Relaxed structures: ScZr2Al

In ScZr2Al, every Sc atom was replaced by Mg, Ti or Hf. Each began in the structure of ScZr2Al, and the atoms and the lattice relaxed within its symmetry.

ScZr2Al (I4/mmm), relaxed in PBEsol (our DFT code):
{"group": "I4/mmm", "cell": {"a": 4.286, "c": 8.866}, "sites": [["Al", "2b", 0, 0, 0.5], ["Sc", "2a", 0, 0, 0], ["Zr", "4d", 0, 0.5, 0.25]]}

ScZr2Al (I4/mmm), relaxed in rev-vdW-DF2 (VASP):
{"group": "I4/mmm", "cell": {"a": 4.307, "c": 8.928}, "sites": [["Al", "2b", 0, 0, 0.5], ["Sc", "2a", 0, 0, 0], ["Zr", "4d", 0, 0.5, 0.25]]}

ScZr2Al (I4/mmm), relaxed in TM (VASP):
{"group": "I4/mmm", "cell": {"a": 4.31, "c": 8.964}, "sites": [["Al", "2b", 0, 0, 0.5], ["Sc", "2a", 0, 0, 0], ["Zr", "4d", 0, 0.5, 0.25]]}

ScZr2Al (I4/mmm), relaxed in r2SCAN+SOC (our DFT code):
{"group": "I4/mmm", "cell": {"a": 4.319, "c": 9.047}, "sites": [["Al", "2b", 0, 0, 0.5], ["Sc", "2a", 0, 0, 0], ["Zr", "4d", 0, 0.5, 0.25]]}

ScZr2Al (I4/mmm), relaxed in optB88-vdW (CP2K):
{"group": "I4/mmm", "cell": {"a": 4.334, "c": 9.014}, "sites": [["Al", "2b", 0, 0, 0.5], ["Sc", "2a", 0, 0, 0], ["Zr", "4d", 0, 0.5, 0.25]]}

MgZr2Al (I4/mmm), relaxed in rev-vdW-DF2 (VASP):
{"group": "I4/mmm", "cell": {"a": 4.362, "c": 8.492}, "sites": [["Al", "2b", 0, 0, 0.5], ["Mg", "2a", 0, 0, 0], ["Zr", "4d", 0, 0.5, 0.25]]}

MgZr2Al (I4/mmm), relaxed in TM (VASP):
{"group": "I4/mmm", "cell": {"a": 4.389, "c": 8.35}, "sites": [["Al", "2b", 0, 0, 0.5], ["Mg", "2a", 0, 0, 0], ["Zr", "4d", 0, 0.5, 0.25]]}

MgZr2Al (I4/mmm), relaxed in r2SCAN+SOC (our DFT code):
{"group": "I4/mmm", "cell": {"a": 4.404, "c": 8.442}, "sites": [["Al", "2b", 0, 0, 0.5], ["Mg", "2a", 0, 0, 0], ["Zr", "4d", 0, 0.5, 0.25]]}

MgZr2Al (I4/mmm), relaxed in optB88-vdW (CP2K):
{"group": "I4/mmm", "cell": {"a": 4.389, "c": 8.59}, "sites": [["Al", "2b", 0, 0, 0.5], ["Mg", "2a", 0, 0, 0], ["Zr", "4d", 0, 0.5, 0.25]]}

TiZr2Al (I4/mmm), relaxed in PBEsol (our DFT code):
{"group": "I4/mmm", "cell": {"a": 4.195, "c": 8.673}, "sites": [["Al", "2b", 0, 0, 0.5], ["Ti", "2a", 0, 0, 0], ["Zr", "4d", 0, 0.5, 0.25]]}

TiZr2Al (I4/mmm), relaxed in rev-vdW-DF2 (VASP):
{"group": "I4/mmm", "cell": {"a": 4.219, "c": 8.722}, "sites": [["Al", "2b", 0, 0, 0.5], ["Ti", "2a", 0, 0, 0], ["Zr", "4d", 0, 0.5, 0.25]]}

TiZr2Al (I4/mmm), relaxed in TM (VASP):
{"group": "I4/mmm", "cell": {"a": 4.221, "c": 8.722}, "sites": [["Al", "2b", 0, 0, 0.5], ["Ti", "2a", 0, 0, 0], ["Zr", "4d", 0, 0.5, 0.25]]}

TiZr2Al (I4/mmm), relaxed in r2SCAN+SOC (our DFT code):
{"group": "I4/mmm", "cell": {"a": 4.231, "c": 8.802}, "sites": [["Al", "2b", 0, 0, 0.5], ["Ti", "2a", 0, 0, 0], ["Zr", "4d", 0, 0.5, 0.25]]}

TiZr2Al (I4/mmm), relaxed in optB88-vdW (CP2K):
{"group": "I4/mmm", "cell": {"a": 4.255, "c": 8.763}, "sites": [["Al", "2b", 0, 0, 0.5], ["Ti", "2a", 0, 0, 0], ["Zr", "4d", 0, 0.5, 0.25]]}

HfZr2Al (I4/mmm), relaxed in PBEsol (our DFT code):
{"group": "I4/mmm", "cell": {"a": 4.248, "c": 8.983}, "sites": [["Al", "2b", 0, 0, 0.5], ["Hf", "2a", 0, 0, 0], ["Zr", "4d", 0, 0.5, 0.25]]}

HfZr2Al (I4/mmm), relaxed in rev-vdW-DF2 (VASP):
{"group": "I4/mmm", "cell": {"a": 4.27, "c": 9.044}, "sites": [["Al", "2b", 0, 0, 0.5], ["Hf", "2a", 0, 0, 0], ["Zr", "4d", 0, 0.5, 0.25]]}

HfZr2Al (I4/mmm), relaxed in TM (VASP):
{"group": "I4/mmm", "cell": {"a": 4.264, "c": 9.054}, "sites": [["Al", "2b", 0, 0, 0.5], ["Hf", "2a", 0, 0, 0], ["Zr", "4d", 0, 0.5, 0.25]]}

HfZr2Al (I4/mmm), relaxed in r2SCAN+SOC (our DFT code):
{"group": "I4/mmm", "cell": {"a": 4.277, "c": 9.145}, "sites": [["Al", "2b", 0, 0, 0.5], ["Hf", "2a", 0, 0, 0], ["Zr", "4d", 0, 0.5, 0.25]]}

HfZr2Al (I4/mmm), relaxed in optB88-vdW (CP2K):
{"group": "I4/mmm", "cell": {"a": 4.298, "c": 9.146}, "sites": [["Al", "2b", 0, 0, 0.5], ["Hf", "2a", 0, 0, 0], ["Zr", "4d", 0, 0.5, 0.25]]}

TiZr2Al (I4/mmm), held on the lattice of ScZr2Al, relaxed in r2SCAN (our DFT code):
{"group": "I4/mmm", "cell": {"a": 4.32, "c": 9.049}, "sites": [["Al", "2b", 0, 0, 0.5], ["Ti", "2a", 0, 0, 0], ["Zr", "4d", 0, 0.5, 0.25]]}

TiZr2Al (I4/mmm), held on the lattice of ScZr2Al, relaxed in PBEsol (our DFT code):
{"group": "I4/mmm", "cell": {"a": 4.286, "c": 8.866}, "sites": [["Al", "2b", 0, 0, 0.5], ["Ti", "2a", 0, 0, 0], ["Zr", "4d", 0, 0.5, 0.25]]}

TiZr2Al (I4/mmm), held on the lattice of ScZr2Al, relaxed in rev-vdW-DF2 (VASP):
{"group": "I4/mmm", "cell": {"a": 4.307, "c": 8.928}, "sites": [["Al", "2b", 0, 0, 0.5], ["Ti", "2a", 0, 0, 0], ["Zr", "4d", 0, 0.5, 0.25]]}

TiZr2Al (I4/mmm), held on the lattice of ScZr2Al, relaxed in TM (VASP):
{"group": "I4/mmm", "cell": {"a": 4.31, "c": 8.964}, "sites": [["Al", "2b", 0, 0, 0.5], ["Ti", "2a", 0, 0, 0], ["Zr", "4d", 0, 0.5, 0.25]]}

TiZr2Al (I4/mmm), held on the lattice of ScZr2Al, relaxed in r2SCAN+SOC (our DFT code):
{"group": "I4/mmm", "cell": {"a": 4.319, "c": 9.047}, "sites": [["Al", "2b", 0, 0, 0.5], ["Ti", "2a", 0, 0, 0], ["Zr", "4d", 0, 0.5, 0.25]]}

TiZr2Al (I4/mmm), held on the lattice of ScZr2Al, relaxed in optB88-vdW (CP2K):
{"group": "I4/mmm", "cell": {"a": 4.334, "c": 9.014}, "sites": [["Al", "2b", 0, 0, 0.5], ["Ti", "2a", 0, 0, 0], ["Zr", "4d", 0, 0.5, 0.25]]}
